Relaxed structures: Sc5InN6

A uniaxial stress strained Sc5InN6 along [010]. Positive strain is tensile. Indices refer to the conventional cell of the ordered crystal (P2/m). On the cubic axes of the simpler crystal in which Sc and In aren't told apart, [010] is of the type <110>. The atoms and the rest of the lattice relaxed, so that the only stress is the imposed one.

Sc5InN6 (P2/m), relaxed in PBE:
{"group": "P2/m", "cell": {"a": 5.567, "b": 3.219, "c": 7.863, "beta": 90.29}, "sites": [["In", "1h", 0.5, 0.5, 0.5], ["N", "1a", 0, 0, 0], ["N", "1e", 0.5, 0.5, 0], ["N", "2m", 0.3275, 0, 0.3257], ["N", "2n", 0.1561, 0.5, 0.6711], ["Sc", "1c", 0, 0, 0.5], ["Sc", "2m", 0.3319, 0, 0.8347], ["Sc", "2n", 0.1667, 0.5, 0.1659]]}

Sc5InN6 (P2/m), -2% uniaxial strain along [010], relaxed in PBE:
{"group": "P2/m", "cell": {"a": 5.594, "b": 3.154, "c": 7.89, "beta": 90.48}, "sites": [["In", "1h", 0.5, 0.5, 0.5], ["N", "1a", 0, 0, 0], ["N", "1e", 0.5, 0.5, 0], ["N", "2m", 0.328, 0, 0.326], ["N", "2n", 0.1557, 0.5, 0.6714], ["Sc", "1c", 0, 0, 0.5], ["Sc", "2m", 0.3322, 0, 0.8345], ["Sc", "2n", 0.1663, 0.5, 0.1656]]}

Sc5InN6 (P2/m), -2% uniaxial strain along [010], relaxed in r2SCAN:
{"group": "P2/m", "cell": {"a": 5.569, "b": 3.141, "c": 7.857, "beta": 90.42}, "sites": [["In", "1h", 0.5, 0.5, 0.5], ["N", "1a", 0, 0, 0], ["N", "1e", 0.5, 0.5, 0], ["N", "2m", 0.3288, 0, 0.327], ["N", "2n", 0.157, 0.5, 0.6708], ["Sc", "1c", 0, 0, 0.5], ["Sc", "2m", 0.3324, 0, 0.8343], ["Sc", "2n", 0.1664, 0.5, 0.1658]]}

Sc5InN6 (P2/m), -1% uniaxial strain along [010], relaxed in PBE:
{"group": "P2/m", "cell": {"a": 5.581, "b": 3.187, "c": 7.876, "beta": 90.4}, "sites": [["In", "1h", 0.5, 0.5, 0.5], ["N", "1a", 0, 0, 0], ["N", "1e", 0.5, 0.5, 0], ["N", "2m", 0.3277, 0, 0.3259], ["N", "2n", 0.1559, 0.5, 0.6712], ["Sc", "1c", 0, 0, 0.5], ["Sc", "2m", 0.332, 0, 0.8346], ["Sc", "2n", 0.1665, 0.5, 0.1657]]}

Sc5InN6 (P2/m), -1% uniaxial strain along [010], relaxed in r2SCAN:
{"group": "P2/m", "cell": {"a": 5.556, "b": 3.173, "c": 7.843, "beta": 90.34}, "sites": [["In", "1h", 0.5, 0.5, 0.5], ["N", "1a", 0, 0, 0], ["N", "1e", 0.5, 0.5, 0], ["N", "2m", 0.3286, 0, 0.3269], ["N", "2n", 0.1572, 0.5, 0.6706], ["Sc", "1c", 0, 0, 0.5], ["Sc", "2m", 0.3322, 0, 0.8344], ["Sc", "2n", 0.1666, 0.5, 0.1659]]}

Sc5InN6 (P2/m), +1% uniaxial strain along [010], relaxed in PBE:
{"group": "P2/m", "cell": {"a": 5.554, "b": 3.251, "c": 7.85, "beta": 90.17}, "sites": [["In", "1h", 0.5, 0.5, 0.5], ["N", "1a", 0, 0, 0], ["N", "1e", 0.5, 0.5, 0], ["N", "2m", 0.3272, 0, 0.3255], ["N", "2n", 0.1564, 0.5, 0.671], ["Sc", "1c", 0, 0, 0.5], ["Sc", "2m", 0.3318, 0, 0.8348], ["Sc", "2n", 0.1669, 0.5, 0.166]]}

Sc5InN6 (P2/m), +1% uniaxial strain along [010], relaxed in r2SCAN:
{"group": "P2/m", "cell": {"a": 5.53, "b": 3.237, "c": 7.817, "beta": 90.14}, "sites": [["In", "1h", 0.5, 0.5, 0.5], ["N", "1a", 0, 0, 0], ["N", "1e", 0.5, 0.5, 0], ["N", "2m", 0.3281, 0, 0.3267], ["N", "2n", 0.1577, 0.5, 0.6704], ["Sc", "1c", 0, 0, 0.5], ["Sc", "2m", 0.332, 0, 0.8345], ["Sc", "2n", 0.1669, 0.5, 0.1662]]}

Sc5InN6 (P2/m), +2% uniaxial strain along [010], relaxed in PBE:
{"group": "P2/m", "cell": {"a": 5.541, "b": 3.283, "c": 7.839, "beta": 90.03}, "sites": [["In", "1h", 0.5, 0.5, 0.5], ["N", "1a", 0, 0, 0], ["N", "1e", 0.5, 0.5, 0], ["N", "2m", 0.3268, 0, 0.3253], ["N", "2n", 0.1567, 0.5, 0.6708], ["Sc", "1c", 0, 0, 0.5], ["Sc", "2m", 0.3317, 0, 0.8349], ["Sc", "2n", 0.167, 0.5, 0.1661]]}

Sc5InN6 (P2/m), +2% uniaxial strain along [010], relaxed in r2SCAN:
{"group": "P2/m", "cell": {"a": 5.518, "b": 3.269, "c": 7.805, "beta": 90.02}, "sites": [["In", "1h", 0.5, 0.5, 0.5], ["N", "1a", 0, 0, 0], ["N", "1e", 0.5, 0.5, 0], ["N", "2m", 0.3278, 0, 0.3265], ["N", "2n", 0.1579, 0.5, 0.6702], ["Sc", "1c", 0, 0, 0.5], ["Sc", "2m", 0.332, 0, 0.8346], ["Sc", "2n", 0.167, 0.5, 0.1663]]}

Sc5InN6 (P2/m), +2% uniaxial strain along [010], other dimensions held, relaxed in PBE:
{"group": "P2/m", "cell": {"a": 5.567, "b": 3.283, "c": 7.863, "beta": 90.29}, "sites": [["In", "1h", 0.5, 0.5, 0.5], ["N", "1a", 0, 0, 0], ["N", "1e", 0.5, 0.5, 0], ["N", "2m", 0.3272, 0, 0.3255], ["N", "2n", 0.1562, 0.5, 0.671], ["Sc", "1c", 0, 0, 0.5], ["Sc", "2m", 0.3315, 0, 0.835], ["Sc", "2n", 0.1671, 0.5, 0.1662]]}

Sc5InN6 (P2/m), +2% uniaxial strain along [010], other dimensions held, relaxed in r2SCAN:
{"group": "P2/m", "cell": {"a": 5.543, "b": 3.269, "c": 7.829, "beta": 90.25}, "sites": [["In", "1h", 0.5, 0.5, 0.5], ["N", "1a", 0, 0, 0], ["N", "1e", 0.5, 0.5, 0], ["N", "2m", 0.3281, 0, 0.3267], ["N", "2n", 0.1575, 0.5, 0.6704], ["Sc", "1c", 0, 0, 0.5], ["Sc", "2m", 0.3318, 0, 0.8347], ["Sc", "2n", 0.167, 0.5, 0.1664]]}
